Relaxed structures: In3Ga2N5

One point defect at a time was put into In3Ga2N5: In vacancy (site 1 of 3); In vacancy (site 3 of 3); N interstitial. The perfect cell has 30 atoms. Its lattice was held, and the atoms relaxed.

In3Ga2N5 (Cm), relaxed in PBEsol (VASP):
{"group": "Cm", "cell": {"a": 5.864, "b": 3.385, "c": 14.073, "beta": 97.98}, "sites": [["Ga", "2a", 0.2964, 0.5, 0.3893], ["Ga", "2a", 0.4025, 0, 0.2076], ["In", "2a", 0.004, 0, 0.0118], ["In", "2a", 0.0999, 0.5, 0.7994], ["In", "2a", 0.1956, 0, 0.587], ["N", "2a", 0.0486, 0.5, 0.6459], ["N", "2a", 0.1437, 0, 0.4313], ["N", "2a", 0.2499, 0.5, 0.2498], ["N", "2a", 0.3566, 0, 0.0697], ["N", "2a", 0.4528, 0.5, 0.8582]]}

A neutral In vacancy (site 1 of 3) in In3Ga2N5 (Cm), 30-atom cell, spin-polarized, relaxed in PBEsol (VASP):
29
Lattice="0 5.8638 0 5.0782 2.9319 0 -1.6927 -0.9773 -13.9361" pbc="T T T"
In -0.001 1.954 -13.832
In 1.692 4.886 -13.832
N 1.591 0.919 -12.921
N 0.102 3.85 -12.92
N 3.385 4.027 -12.92
Ga 1.715 0.99 -11.032
Ga -0.02 3.921 -11.032
Ga 3.385 3.886 -11.032
N -0.003 -0.002 -10.441
N 1.697 2.93 -10.438
N 3.386 5.868 -10.438
Ga 0.002 0.001 -8.499
Ga 1.691 2.933 -8.496
Ga 3.386 5.862 -8.496
N 0 1.953 -7.922
N 3.386 1.955 -7.923
N 1.692 4.887 -7.922
In 0 1.948 -5.749
In 3.392 1.958 -5.747
In 1.687 4.89 -5.749
N 1.701 0.982 -4.946
N 0 3.901 -4.946
N 3.378 3.914 -4.946
In 1.675 0.967 -2.789
In 0 3.928 -2.789
In 3.401 3.9 -2.789
N -0.001 0 -2.059
N 1.692 2.931 -2.011
N 3.385 5.864 -2.011

A neutral In vacancy (site 3 of 3) in In3Ga2N5 (Cm), 30-atom cell, spin-polarized, relaxed in PBEsol (VASP):
29
Lattice="0 5.8638 0 5.0782 2.9319 0 -1.6927 -0.9773 -13.9361" pbc="T T T"
In 0 1.955 -13.763
In 3.386 1.955 -13.764
In 1.693 4.886 -13.763
N 1.693 0.977 -12.955
N 0 3.909 -12.954
N 3.386 3.909 -12.954
Ga 1.697 0.98 -11.033
Ga -0.004 3.912 -11.033
Ga 3.385 3.904 -11.033
N 0.002 0.001 -10.457
N 1.69 2.933 -10.458
N 3.385 5.861 -10.458
Ga 0.002 0.001 -8.497
Ga 1.691 2.933 -8.497
Ga 3.385 5.862 -8.497
N 3.385 1.954 -8.112
N 0 1.954 -7.939
N 1.692 4.886 -7.939
In -0.001 1.955 -5.783
In 1.693 4.886 -5.783
N 1.624 0.938 -4.899
N 0.067 3.871 -4.899
N 3.386 3.987 -4.899
In 1.705 0.984 -2.799
In -0.011 3.916 -2.8
In 3.385 3.896 -2.8
N 0.004 0.002 -1.959
N 1.69 2.934 -1.958
N 3.386 5.86 -1.958

A neutral N interstitial in In3Ga2N5 (Cm), 30-atom cell, spin-polarized, relaxed in PBEsol (VASP):
31
Lattice="0 5.8638 0 5.0782 2.9319 0 -1.6927 -0.9773 -13.9361" pbc="T T T"
In -0.036 1.893 -13.784
In 1.645 4.835 -13.765
In 3.352 7.788 -13.747
N -0.043 3.839 -12.983
N 3.348 3.88 -12.966
N 1.66 6.792 -12.979
Ga -0.038 3.822 -11.075
Ga 3.361 3.857 -11.062
Ga 1.648 6.778 -11.074
N 1.673 2.873 -10.502
N -0.035 5.761 -10.538
N 3.342 5.805 -10.439
Ga 1.862 2.903 -8.579
Ga 0.021 5.61 -8.616
Ga 3.143 5.92 -8.51
N 0.49 1.565 -8.07
N 1.638 4.751 -7.947
N 3.418 7.829 -7.933
N -0.433 2.382 -7.518
In 3.339 2.008 -5.765
In 1.609 4.918 -5.781
In -0.096 2.071 -5.444
N 1.648 1.011 -4.952
N 3.264 3.935 -4.886
N -0.067 4.065 -4.809
In 1.652 0.965 -2.799
In 3.313 3.899 -2.752
In -0.056 3.951 -2.694
N 1.63 2.909 -1.969
N 3.326 5.859 -1.959
N -0.047 0.046 -1.935
